Rb6ICl5 (P-62m)

Rb6ICl5 was derived from RbI (P63/mmc) by replacing 83.3% of the I by Cl in an ordered pattern.

HSE06: hybrid DFT, gave the structure
r2SCAN: meta-GGA DFT, relaxed for itself
PET-OMAD-S: machine-learned potential, relaxed for itself

Computing times, on virtual CPUs of a shared Intel Xeon server
Method | k-points | One run
HSE06 | 2×2×2 | 2.9 min on 1 CPU
r2SCAN | 4×4×3 | 3.3 min on 1 CPU
r2SCAN+rVV10 | 4×4×3 | 95 s on 1 CPU
PET-OMAD-S | n/a | under 1 s on 1 CPU
One run is the wall time to compute the 12-atom cell from scratch, at fixed geometry with those k-points, plus any analysis of its bands, orbitals and charges, which differs between methods. Semilocal runs correct the energies, forces and stresses of HSE06 for a coarse k-mesh, and a single run's time leaves them out.

Spin-orbit coupling is left out of the properties listed below, though the crystal holds I. The formation energy's elemental references include the I2 molecule. The HSE06 k-mesh is coarse, which can put its gap about 0.05 eV off.

The crystal is hexagonal (P-62m). Its primitive cell in extended XYZ format, in Å:
12
Lattice="7.0416 -4.0655 0 -7.0416 -4.0655 0 0 0 -8.2388" pbc="T T T"
Rb 0.138 -0.079 -8.18
Rb -2.347 -3.907 -8.18
Rb 2.21 -4.145 -8.18
Rb 0.138 -0.079 -4.178
Rb -2.347 -3.907 -4.178
Rb 2.21 -4.145 -4.178
Cl -0.041 -5.444 -6.179
Cl 4.694 -5.373 -6.179
Cl 2.388 -1.379 -6.179
Cl -4.694 -2.71 -2.06
Cl 0 -2.71 -2.06
I 4.694 -2.71 -2.06

At 0 K, HSE06 finds no imaginary vibration at the zone centre. Its HSE06 energy of mixing from RbI and RbCl in the P63/mmc structure is +14 meV/atom.

Property | Method and value
Band gap (eV) | HSE06 gives 5.35, r2SCAN gives 4.87
Formation energy (eV/atom) | HSE06 gives −1.972, r2SCAN gives −2.126, PET-OMAD-S gives −1.874
Volume per atom (Å³) | HSE06 gives 39.31, r2SCAN gives 38.41, PET-OMAD-S gives 37.07
Bulk modulus (GPa) | PET-OMAD-S gives 14

In HSE06 the gap is direct in this ordered cell.